Computed properties of NaLi3Nb4N8 (R-3m)

This crystal was derived from NaTaN2 (R-3m) by replacing Ta by Nb, then replacing 75% of the Na by Li in an ordered pattern.

Method
Structure relaxed by PBEsol in the program VASP. Also run on that structure: the hybrid HSE06@PBE (GPAW). Relaxed separately: the machine-learned potential MACE-MPA-0.

Computing times, on virtual CPUs of a shared server
Method | k-points | One run
PBEsol (VASP) | 5×5×5 | not given
HSE06@PBE (GPAW) | 3×3×3 | 2.4 min on 4 CPUs
MACE-MPA-0 | n/a | under 1 s on 1 CPU
One run is the wall time to compute the 16-atom cell from scratch, at fixed geometry with those k-points, plus any analysis of its bands, orbitals and charges, which differs between methods.

A machine-learned potential finds that this structure, once disturbed, distorts and gains at least 9 meV per atom.

Properties
Band gap (eV): PBEsol gives 0.95, HSE06@PBE gives 2.02
Formation energy (eV/atom): PBEsol gives −1.019, MACE-MPA-0 gives −0.852
Volume per atom (Å³): PBEsol gives 10.68, MACE-MPA-0 gives 11.15
Bulk modulus (GPa): MACE-MPA-0 gives 132
Harmonic-mean electron mass (m_e): PBEsol gives 0.546

In PBEsol the gap is direct in this ordered cell; the valence edge is mainly N p; the conduction edge is mainly Nb d and N p.

Stability
At 0 K, MACE-MPA-0 finds it unstable, with imaginary vibration at the zone centre (down to 174i cm⁻¹).

Structure
Trigonal, R-3m (No. 166, hexagonal axes), with a = 6.160 Å, c = 15.605 Å
N 6c (0, 0, 0.2617), 18h (0.1657, 0.3313, 0.0702)
Li 9d (0, 1/2, 1/2)
Na 3b (0, 0, 1/2)
Nb 3a (0, 0, 0), 9e (0, 1/2, 0)

Na has 6 N at 2.34 Å; Li has 6 N at 2.32 to 2.33 Å; Nb has 6 N at 2.08 to 2.10 Å.